Crystal record: HfSn2NbS8 (C2/m)

This crystal was built from HfSn2PtS8 (C2/m; itself made from SnS2 by substitution) by replacing Pt by Nb.

We optimised the atoms and lattice with plane-wave r2SCAN in VASP, keeping the symmetry. We then ran the hybrid HSE06 (VASP) on the result. For comparison we relaxed it with PBEsol (VASP) and the machine-learned potential PET-OMAD-S.

Computing times, on virtual CPUs of a shared AMD EPYC server
Method | k-points | One run
r2SCAN (VASP) | 5×5×5 | not given
r2SCAN (GPAW) | 5×5×5 | 5.2 min on 8 CPUs
PBEsol (VASP) | 5×5×5 | not given
LAK (VASP) | 5×5×5 | not given
rMS-RPBEl (VASP) | 5×5×5 | not given
HSE06 (VASP) | 6×6×6 | not given
PET-OMAD-S | n/a | under 1 s on 1 CPU
PBEsol+DMFT (w2dynamics) | 6×6×6 | not given
One run is the wall time to compute the 12-atom cell from scratch, at fixed geometry with those k-points, plus any analysis of its bands, orbitals and charges, which differs between methods. HSE06 (VASP) takes its exact exchange from every second k-point along each axis. DMFT's k-points and times are for primitive cells, which can have fewer atoms, and one run covers its bands and all the iterations of its loop.

The formation energy's elemental references include the S8 molecule. HSE06 tends to make a metal's bands too wide and its moments too large, so a GGA is often nearer to measurement. The density of states is a broadened average over interpolated bands, and can be 20% or more from the value at the Fermi level itself.

Monoclinic, C2/m (No. 12), with a = 12.729 Å, b = 7.393 Å, c = 7.185 Å, β = 123.9°
S 4i (0.2645, 0, 0.264), 8j (0.0018, 0.262, 0.258), 4i (0.7422, 0, 0.239)
Sn 4f (1/4, 1/4, 1/2)
Hf 2b (0, 1/2, 0)
Nb 2d (0, 1/2, 1/2)

Method | Formation energy (eV/atom) | Volume per atom (Å³) | Bulk modulus (GPa) | Density of states within 0.4 eV of E_F (states/eV per atom)
r2SCAN | −0.930 | 23.37 | n/a | 0.28
HSE06 | n/a | n/a | n/a | 0.21
PBEsol | −0.811 | 22.63 | n/a | 0.29
PET-OMAD-S | −0.835 | 22.57 | 36 | n/a

It has no band gap in r2SCAN, and the states at the Fermi level are mainly Nb d and S p. It has none in HSE06 either. Dynamical mean-field theory (PBEsol+DMFT in w2dynamics; U = 3 eV and J = 0.48 eV on Nb d; a static U of 3 eV on S p) describes the paramagnet at 600 K. Such results depend on U and J, and some true Mott insulators stay metals. The paramagnet is a Fermi liquid. It has a mass enhancement of 1.2 and no large unscreened d moment.

At 0 K, PET-OMAD-S finds no imaginary vibration at the zone centre.